Relaxed structures: Zr2NbN3

In Zr2NbN3, one N atom in 12 (next to 6 Zr) was replaced by C, F or S. All runs used one cell of 24 atoms, in which the atoms and the lattice relaxed.

C substituting for N (next to 6 Zr) in Zr2NbN3 (P-3m1), 1 in 12, relaxed in PBE (VASP):
{"group": "P-3m1", "cell": {"a": 6.43, "c": 7.858}, "sites": [["C", "1a", 0, 0, 0], ["N", "2d", "1/3", "2/3", 0.6586], ["N", "3e", 0, 0.5, 0], ["N", "6i", 0.1669, 0.3338, 0.3404], ["Nb", "1b", 0, 0, 0.5], ["Nb", "3f", 0, 0.5, 0.5], ["Zr", "2d", "1/3", "2/3", 0.1726], ["Zr", "6i", 0.1657, 0.3314, 0.8283]]}

F substituting for N (next to 6 Zr) in Zr2NbN3 (P-3m1), 1 in 12, relaxed in PBE (VASP):
{"group": "P-3m1", "cell": {"a": 6.463, "c": 7.85}, "sites": [["F", "1a", 0, 0, 0], ["N", "2d", "1/3", "2/3", 0.6479], ["N", "3e", 0, 0.5, 0], ["N", "6i", 0.1646, 0.3292, 0.3362], ["Nb", "1b", 0, 0, 0.5], ["Nb", "3f", 0, 0.5, 0.5], ["Zr", "2d", "1/3", "2/3", 0.1713], ["Zr", "6i", 0.1787, 0.3573, 0.8178]]}

S substituting for N (next to 6 Zr) in Zr2NbN3 (P-3m1), 1 in 12, relaxed in PBE (VASP):
{"group": "P-3m1", "cell": {"a": 6.505, "c": 7.937}, "sites": [["N", "2d", "1/3", "2/3", 0.6408], ["N", "3e", 0, 0.5, 0], ["N", "6i", 0.1665, 0.3329, 0.3388], ["Nb", "1b", 0, 0, 0.5], ["Nb", "3f", 0, 0.5, 0.5], ["S", "1a", 0, 0, 0], ["Zr", "2d", "1/3", "2/3", 0.1695], ["Zr", "6i", 0.1793, 0.3586, 0.8147]]}
